Relaxed structures: C10H6Ga2F4N4

In C10H6Ga2F4N4, every Ga atom was replaced by Al, In or Tl. Each began in the structure of C10H6Ga2F4N4, and the atoms and the lattice relaxed within its symmetry.

C10H6Tl2F4N4 (C2/m), relaxed in rVV10 (our DFT code):
{"group": "C2/m", "cell": {"a": 10.267, "b": 9.291, "c": 6.77, "beta": 91.52}, "sites": [["C", "4i", 0.1757, 0, 0.9828], ["C", "4i", 0.2194, 0.5, 0.3676], ["C", "4i", 0.2317, 0, 0.7946], ["C", "8j", 0.1415, 0.1202, 0.0974], ["F", "8j", 0.1054, 0.3338, 0.7069], ["H", "4i", 0.1763, 0.5, 0.5114], ["H", "8j", 0.1468, 0.234, 0.0629], ["N", "8j", 0.0934, 0.0738, 0.2684], ["Tl", "4h", 0, 0.2093, 0.5]]}

C10H6Tl2F4N4 (C2/m), relaxed in r2SCAN+D3(BJ) (our DFT code):
{"group": "C2/m", "cell": {"a": 10.181, "b": 9.264, "c": 6.745, "beta": 91.28}, "sites": [["C", "4i", 0.1739, 0, 0.984], ["C", "4i", 0.2224, 0.5, 0.3672], ["C", "4i", 0.2292, 0, 0.795], ["C", "8j", 0.14, 0.1198, 0.099], ["F", "8j", 0.103, 0.331, 0.7016], ["H", "4i", 0.178, 0.5, 0.5101], ["H", "8j", 0.1454, 0.2333, 0.0651], ["N", "8j", 0.0923, 0.0733, 0.2697], ["Tl", "4h", 0, 0.206, 0.5]]}

C10H6Al2F4N4 (C2/m), held on the lattice of C10H6Ga2F4N4, relaxed in HSE06+D3 (VASP):
{"group": "C2/m", "cell": {"a": 11.023, "b": 9.586, "c": 6.067, "beta": 97.71}, "sites": [["Al", "4h", 0, 0.1904, 0.5], ["C", "4i", 0.1846, 0.5, 0.2794], ["C", "4i", 0.188, 0, 0.0542], ["C", "4i", 0.2417, 0.5, 0.1238], ["C", "8j", 0.1443, 0.1148, 0.1604], ["F", "8j", 0.0985, 0.2886, 0.6639], ["H", "4i", 0.137, 0.5, 0.4213], ["H", "8j", 0.1563, 0.2246, 0.1303], ["N", "8j", 0.0798, 0.071, 0.3181]]}

C10H6Al2F4N4 (C2/m), held on the lattice of C10H6Ga2F4N4, relaxed in rVV10 (our DFT code):
{"group": "C2/m", "cell": {"a": 10.724, "b": 9.267, "c": 6.232, "beta": 97.36}, "sites": [["Al", "4h", 0, 0.1989, 0.5], ["C", "4i", 0.182, 0, 0.0425], ["C", "4i", 0.1941, 0.5, 0.2952], ["C", "4i", 0.2496, 0, 0.8619], ["C", "8j", 0.1403, 0.1198, 0.1517], ["F", "8j", 0.1021, 0.3022, 0.6594], ["H", "4i", 0.1477, 0.5, 0.438], ["H", "8j", 0.1518, 0.234, 0.1212], ["N", "8j", 0.0791, 0.0748, 0.3154]]}

C10H6Al2F4N4 (C2/m), held on the lattice of C10H6Ga2F4N4, relaxed in r2SCAN+D3(BJ) (our DFT code):
{"group": "C2/m", "cell": {"a": 10.622, "b": 9.315, "c": 6.206, "beta": 97.1}, "sites": [["Al", "4h", 0, 0.1965, 0.5], ["C", "4i", 0.1817, 0, 0.0422], ["C", "4i", 0.1947, 0.5, 0.2966], ["C", "4i", 0.2491, 0, 0.8608], ["C", "8j", 0.14, 0.1184, 0.1519], ["F", "8j", 0.1013, 0.2981, 0.6581], ["H", "4i", 0.1481, 0.5, 0.4394], ["H", "8j", 0.1514, 0.2314, 0.1214], ["N", "8j", 0.079, 0.0736, 0.3154]]}
